Computed properties of CsRbGa2O4 (I-4)

The starting structure is a calculated one from the Open Quantum Materials Database.

We optimised the atoms and lattice with plane-wave r2SCAN in our DFT code, keeping the symmetry. We then ran the hybrid HSE06 (our DFT code) on the result. For comparison we relaxed it with PBEsol (our DFT code) and the machine-learned potential MACE-MPA-0.

Computing times, on virtual CPUs of a shared AMD EPYC server
Method | k-points | One run
r2SCAN (our DFT code) | 6×6×6 | 55 s on 1 CPU
PBEsol (our DFT code) | 6×6×6 | 25 s on 1 CPU
r2SCAN+D4 (our DFT code) | 6×6×6 | 28 s on 1 CPU
MGGAC (VASP) | 6×6×6 | not given
r2SCANh (VASP) | 3×3×3 | not given
HSE06 (our DFT code) | 3×3×3 | 33 s on 1 CPU
HSE06+BSE (VASP) | 6×6×6 | not given
MACE-MPA-0 | n/a | under 1 s on 1 CPU
One run is the wall time to compute the 8-atom cell from scratch, at fixed geometry with those k-points, plus any analysis of its bands, orbitals and charges, which differs between methods. The time of a method with +BSE in its name includes its semilocal bands and screening, but not the run whose gap it borrows.

Tetragonal, I-4 (No. 82), with a = 5.844 Å, c = 7.995 Å
O 8g (0.252, 0.410, 0.127)
Ga 2b (0, 0, 1/2), 2c (0, 1/2, 1/4)
Rb 2d (1/2, 0, 1/4)
Cs 2a (0, 0, 0)

Cs has 4 O at 2.99 Å; Rb has 4 O at 2.97 Å; Ga has 4 O at 1.85 Å.

Property | r2SCAN | HSE06 | PBEsol | MACE-MPA-0
Band gap (eV) | 3.84 | 4.85 | 3.09 | n/a
Formation energy (eV/atom) | −1.995 | n/a | −1.847 | −1.923
Volume per atom (Å³) | 17.06 | n/a | 16.80 | 17.76
Mean static permittivity | 10.1 | n/a | 10.8 | n/a
Bulk modulus (GPa) | n/a | n/a | 69 | 61
Harmonic-mean electron mass (m_e) | 0.358 | n/a | 0.346 | n/a
Harmonic-mean hole mass (m_e) | 2.42 | n/a | 2.18 | n/a
Mean electronic permittivity | 3.18 | n/a | 3.49 | n/a
Shear modulus (GPa) | n/a | n/a | 27 | 25

In r2SCAN the gap is nearly direct; the valence edge is mainly O p. Excitons were added by the Bethe-Salpeter equation (HSE06+BSE, in VASP), on r2SCAN bands moved rigidly to the gap of HSE06. The equation's k-mesh and limited bands can put its refractive index 5% off, or 10% near the absorption edge. HSE06's gap is often 1 to 3 eV too narrow in a wide-gap crystal, and about 1 eV in a thin film, which puts the excitons too low by as much, and an index up to 15% too high. In HSE06+BSE, the mean refractive index at 589 nm is 1.87.

At 0 K, r2SCAN finds no imaginary vibration at the zone centre, though MACE-MPA-0 finds a vibration that is very soft or unstable.